Relaxed structures: TaW3Se7Te

In TaW3Se7Te, one Te atom in 4 was replaced by S or Bi. All runs used one cell of 48 atoms, in which the atoms and the lattice relaxed.

S substituting for Te in TaW3Se7Te (P3m1), 1 in 4, relaxed in r2SCAN+rVV10:
{"group": "P3m1", "cell": {"a": 6.679, "c": 26.603}, "sites": [["S", "1c", "2/3", "1/3", 0.9215], ["Se", "1a", 0, 0, 0.0689], ["Se", "1a", 0, 0, 0.1929], ["Se", "1a", 0, 0, 0.5606], ["Se", "1a", 0, 0, 0.6847], ["Se", "1c", "2/3", "1/3", 0.3147], ["Se", "1c", "2/3", "1/3", 0.4389], ["Se", "1c", "2/3", "1/3", 0.8038], ["Se", "3d", 0.0001, 0.5, 0.6847], ["Se", "3d", 0.0003, 0.5002, 0.193], ["Se", "3d", 0.1645, 0.3289, 0.8038], ["Se", "3d", 0.1667, 0.3333, 0.3147], ["Se", "3d", 0.1667, 0.3333, 0.4389], ["Se", "3d", 0.5, 0, 0.5606], ["Se", "3d", 0.5005, 0.001, 0.0688], ["Ta", "1a", 0, 0, 0.8685], ["Ta", "3d", 0.0078, 0.5039, 0.8666], ["Te", "3d", 0.168, 0.3361, 0.9436], ["W", "1a", 0, 0, 0.3768], ["W", "1c", "2/3", "1/3", 0.1311], ["W", "1c", "2/3", "1/3", 0.6227], ["W", "3d", 0, 0.5, 0.3768], ["W", "3d", 0.1667, 0.3334, 0.6227], ["W", "3d", 0.1668, 0.3336, 0.1308]]}

S substituting for Te in TaW3Se7Te (P3m1), 1 in 4, relaxed in rVV10:
{"group": "P3m1", "cell": {"a": 6.776, "c": 26.702}, "sites": [["S", "1c", "2/3", "1/3", 0.9224], ["Se", "1a", 0, 0, 0.0682], ["Se", "1a", 0, 0, 0.1941], ["Se", "1a", 0, 0, 0.5592], ["Se", "1a", 0, 0, 0.6852], ["Se", "1c", "2/3", "1/3", 0.3137], ["Se", "1c", "2/3", "1/3", 0.4398], ["Se", "1c", "2/3", "1/3", 0.8029], ["Se", "3d", 0, 0.5, 0.6852], ["Se", "3d", 0.0004, 0.5002, 0.1943], ["Se", "3d", 0.1649, 0.3297, 0.8029], ["Se", "3d", 0.1667, 0.3333, 0.3137], ["Se", "3d", 0.1667, 0.3333, 0.4398], ["Se", "3d", 0.5, 0, 0.5591], ["Se", "3d", 0.5006, 0.0012, 0.0681], ["Ta", "1a", 0, 0, 0.8683], ["Ta", "3d", 0.0069, 0.5034, 0.867], ["Te", "3d", 0.1679, 0.3357, 0.945], ["W", "1a", 0, 0, 0.3768], ["W", "1c", "2/3", "1/3", 0.1314], ["W", "1c", "2/3", "1/3", 0.6222], ["W", "3d", 0, 0.5, 0.3768], ["W", "3d", 0.1667, 0.3334, 0.6222], ["W", "3d", 0.1668, 0.3337, 0.1311]]}

Bi substituting for Te in TaW3Se7Te (P3m1), 1 in 4, relaxed in r2SCAN+rVV10:
{"group": "P3m1", "cell": {"a": 6.673, "c": 26.798}, "sites": [["Bi", "1c", "2/3", "1/3", 0.9531], ["Se", "1a", 0, 0, 0.0711], ["Se", "1a", 0, 0, 0.1948], ["Se", "1a", 0, 0, 0.5595], ["Se", "1a", 0, 0, 0.6829], ["Se", "1c", "2/3", "1/3", 0.3155], ["Se", "1c", "2/3", "1/3", 0.4388], ["Se", "1c", "2/3", "1/3", 0.7962], ["Se", "3d", 0.0004, 0.5002, 0.6828], ["Se", "3d", 0.0009, 0.5004, 0.0714], ["Se", "3d", 0.1667, 0.3333, 0.4388], ["Se", "3d", 0.1667, 0.3333, 0.3155], ["Se", "3d", 0.1689, 0.3378, 0.8023], ["Se", "3d", 0.5001, 0.0001, 0.5596], ["Se", "3d", 0.5001, 0.0002, 0.1946], ["Ta", "1a", 0, 0, 0.8644], ["Ta", "3d", 0.5098, 0.0195, 0.8627], ["Te", "3d", 0.1654, 0.3309, 0.9384], ["W", "1a", 0, 0, 0.3771], ["W", "1c", "2/3", "1/3", 0.1329], ["W", "1c", "2/3", "1/3", 0.6213], ["W", "3d", 0.1664, 0.3328, 0.133], ["W", "3d", 0.1666, 0.3333, 0.6212], ["W", "3d", 0.5, 0, 0.3771]]}

Bi substituting for Te in TaW3Se7Te (P3m1), 1 in 4, relaxed in rVV10:
{"group": "P3m1", "cell": {"a": 6.775, "c": 26.914}, "sites": [["Bi", "1c", "2/3", "1/3", 0.9547], ["Se", "1a", 0, 0, 0.0706], ["Se", "1a", 0, 0, 0.1961], ["Se", "1a", 0, 0, 0.5581], ["Se", "1a", 0, 0, 0.6833], ["Se", "1c", "2/3", "1/3", 0.3145], ["Se", "1c", "2/3", "1/3", 0.4396], ["Se", "1c", "2/3", "1/3", 0.795], ["Se", "3d", 0.0005, 0.5003, 0.6832], ["Se", "3d", 0.0011, 0.5005, 0.0709], ["Se", "3d", 0.1667, 0.3333, 0.4396], ["Se", "3d", 0.1667, 0.3333, 0.3145], ["Se", "3d", 0.1688, 0.3376, 0.8016], ["Se", "3d", 0.5001, 0.0001, 0.5582], ["Se", "3d", 0.5001, 0.0002, 0.196], ["Ta", "1a", 0, 0, 0.8645], ["Ta", "3d", 0.5101, 0.0202, 0.8628], ["Te", "3d", 0.1657, 0.3313, 0.9395], ["W", "1a", 0, 0, 0.3771], ["W", "1c", "2/3", "1/3", 0.1333], ["W", "1c", "2/3", "1/3", 0.6208], ["W", "3d", 0.1663, 0.3327, 0.1335], ["W", "3d", 0.1666, 0.3332, 0.6207], ["W", "3d", 0.5, 0, 0.3771]]}
